Relaxed structures: Mg5ZnO6

In Mg5ZnO6, every Zn atom was replaced by Cd or Hg. Each began in the structure of Mg5ZnO6, and the atoms and the lattice relaxed within its symmetry.

Mg5ZnO6 (P2/m), relaxed in r2SCAN (VASP):
{"group": "P2/m", "cell": {"a": 5.153, "b": 2.978, "c": 7.289, "beta": 90.02}, "sites": [["Mg", "1a", 0, 0, 0], ["Mg", "2m", 0.3338, 0, 0.6675], ["Mg", "2n", 0.167, 0.5, 0.3355], ["O", "1c", 0, 0, 0.5], ["O", "1h", 0.5, 0.5, 0.5], ["O", "2m", 0.3294, 0, 0.1712], ["O", "2n", 0.1627, 0.5, 0.8314], ["Zn", "1e", 0.5, 0.5, 0]]}

Mg5ZnO6 (P2/m), relaxed in PBEsol (VASP):
{"group": "P2/m", "cell": {"a": 5.168, "b": 2.987, "c": 7.307, "beta": 90.0}, "sites": [["Mg", "1a", 0, 0, 0], ["Mg", "2m", 0.3339, 0, 0.332], ["Mg", "2n", 0.1672, 0.5, 0.6645], ["O", "1c", 0, 0, 0.5], ["O", "1h", 0.5, 0.5, 0.5], ["O", "2m", 0.3297, 0, 0.8292], ["O", "2n", 0.1627, 0.5, 0.1685], ["Zn", "1e", 0.5, 0.5, 0]]}

Mg5ZnO6 (P2/m), relaxed in optB88-vdW (SIESTA):
{"group": "P2/m", "cell": {"a": 5.23, "b": 3.023, "c": 7.394, "beta": 90.0}, "sites": [["Mg", "1a", 0, 0, 0], ["Mg", "2m", 0.3341, 0, 0.6683], ["Mg", "2n", 0.1672, 0.5, 0.3356], ["O", "1c", 0, 0, 0.5], ["O", "1h", 0.5, 0.5, 0.5], ["O", "2m", 0.3296, 0, 0.1708], ["O", "2n", 0.1629, 0.5, 0.8316], ["Zn", "1e", 0.5, 0.5, 0]]}

Mg5CdO6 (P2/m), relaxed in r2SCAN (VASP):
{"group": "P2/m", "cell": {"a": 5.276, "b": 3.032, "c": 7.477, "beta": 90.08}, "sites": [["Cd", "1e", 0.5, 0.5, 0], ["Mg", "1a", 0, 0, 0], ["Mg", "2m", 0.3324, 0, 0.6615], ["Mg", "2n", 0.1647, 0.5, 0.3399], ["O", "1c", 0, 0, 0.5], ["O", "1h", 0.5, 0.5, 0.5], ["O", "2m", 0.3174, 0, 0.1877], ["O", "2n", 0.1517, 0.5, 0.8251]]}

Mg5CdO6 (P2/m), relaxed in PBEsol (VASP):
{"group": "P2/m", "cell": {"a": 5.284, "b": 3.039, "c": 7.489, "beta": 90.09}, "sites": [["Cd", "1e", 0.5, 0.5, 0], ["Mg", "1a", 0, 0, 0], ["Mg", "2m", 0.3327, 0, 0.6624], ["Mg", "2n", 0.1651, 0.5, 0.3401], ["O", "1c", 0, 0, 0.5], ["O", "1h", 0.5, 0.5, 0.5], ["O", "2m", 0.3176, 0, 0.1872], ["O", "2n", 0.1519, 0.5, 0.8253]]}

Mg5CdO6 (P2/m), relaxed in optB88-vdW (SIESTA):
{"group": "P2/m", "cell": {"a": 5.349, "b": 3.078, "c": 7.577, "beta": 90.08}, "sites": [["Cd", "1e", 0.5, 0.5, 0], ["Mg", "1a", 0, 0, 0], ["Mg", "2m", 0.3326, 0, 0.6625], ["Mg", "2n", 0.1651, 0.5, 0.3395], ["O", "1c", 0, 0, 0.5], ["O", "1h", 0.5, 0.5, 0.5], ["O", "2m", 0.318, 0, 0.1866], ["O", "2n", 0.1522, 0.5, 0.8256]]}

Mg5HgO6 (P2/m), relaxed in r2SCAN (VASP):
{"group": "P2/m", "cell": {"a": 5.313, "b": 3.05, "c": 7.567, "beta": 90.43}, "sites": [["Hg", "1e", 0.5, 0.5, 0], ["Mg", "1a", 0, 0, 0], ["Mg", "2m", 0.3346, 0, 0.6607], ["Mg", "2n", 0.164, 0.5, 0.3433], ["O", "1c", 0, 0, 0.5], ["O", "1h", 0.5, 0.5, 0.5], ["O", "2m", 0.3103, 0, 0.1971], ["O", "2n", 0.148, 0.5, 0.8228]]}

Mg5HgO6 (P2/m), relaxed in PBEsol (VASP):
{"group": "P2/m", "cell": {"a": 5.32, "b": 3.057, "c": 7.575, "beta": 90.44}, "sites": [["Hg", "1e", 0.5, 0.5, 0], ["Mg", "1a", 0, 0, 0], ["Mg", "2m", 0.3349, 0, 0.6618], ["Mg", "2n", 0.1644, 0.5, 0.3435], ["O", "1c", 0, 0, 0.5], ["O", "1h", 0.5, 0.5, 0.5], ["O", "2m", 0.3103, 0, 0.1964], ["O", "2n", 0.1484, 0.5, 0.8229]]}

Mg5HgO6 (P2/m), relaxed in optB88-vdW (SIESTA):
{"group": "P2/m", "cell": {"a": 5.38, "b": 3.093, "c": 7.655, "beta": 90.4}, "sites": [["Hg", "1e", 0.5, 0.5, 0], ["Mg", "1a", 0, 0, 0], ["Mg", "2m", 0.3349, 0, 0.6625], ["Mg", "2n", 0.1647, 0.5, 0.3429], ["O", "1c", 0, 0, 0.5], ["O", "1h", 0.5, 0.5, 0.5], ["O", "2m", 0.3111, 0, 0.1954], ["O", "2n", 0.1484, 0.5, 0.8234]]}

Mg5CdO6 (P2/m), held on the lattice of Mg5ZnO6, relaxed in r2SCAN (VASP):
{"group": "P2/m", "cell": {"a": 5.153, "b": 2.978, "c": 7.289, "beta": 90.02}, "sites": [["Cd", "1e", 0.5, 0.5, 0], ["Mg", "1a", 0, 0, 0], ["Mg", "2m", 0.3322, 0, 0.6621], ["Mg", "2n", 0.1652, 0.5, 0.3414], ["O", "1c", 0, 0, 0.5], ["O", "1h", 0.5, 0.5, 0.5], ["O", "2m", 0.3167, 0, 0.1888], ["O", "2n", 0.1504, 0.5, 0.8244]]}

Mg5CdO6 (P2/m), held on the lattice of Mg5ZnO6, relaxed in PBEsol (VASP):
{"group": "P2/m", "cell": {"a": 5.168, "b": 2.987, "c": 7.307, "beta": 90.0}, "sites": [["Cd", "1e", 0.5, 0.5, 0], ["Mg", "1a", 0, 0, 0], ["Mg", "2m", 0.3324, 0, 0.3372], ["Mg", "2n", 0.1654, 0.5, 0.6586], ["O", "1c", 0, 0, 0.5], ["O", "1h", 0.5, 0.5, 0.5], ["O", "2m", 0.3169, 0, 0.8118], ["O", "2n", 0.1506, 0.5, 0.1754]]}

Mg5CdO6 (P2/m), held on the lattice of Mg5ZnO6, relaxed in optB88-vdW (SIESTA):
{"group": "P2/m", "cell": {"a": 5.23, "b": 3.023, "c": 7.394, "beta": 90.0}, "sites": [["Cd", "1e", 0.5, 0.5, 0], ["Mg", "1a", 0, 0, 0], ["Mg", "2m", 0.3324, 0, 0.6627], ["Mg", "2n", 0.1653, 0.5, 0.3406], ["O", "1c", 0, 0, 0.5], ["O", "1h", 0.5, 0.5, 0.5], ["O", "2m", 0.3173, 0, 0.1877], ["O", "2n", 0.151, 0.5, 0.8249]]}
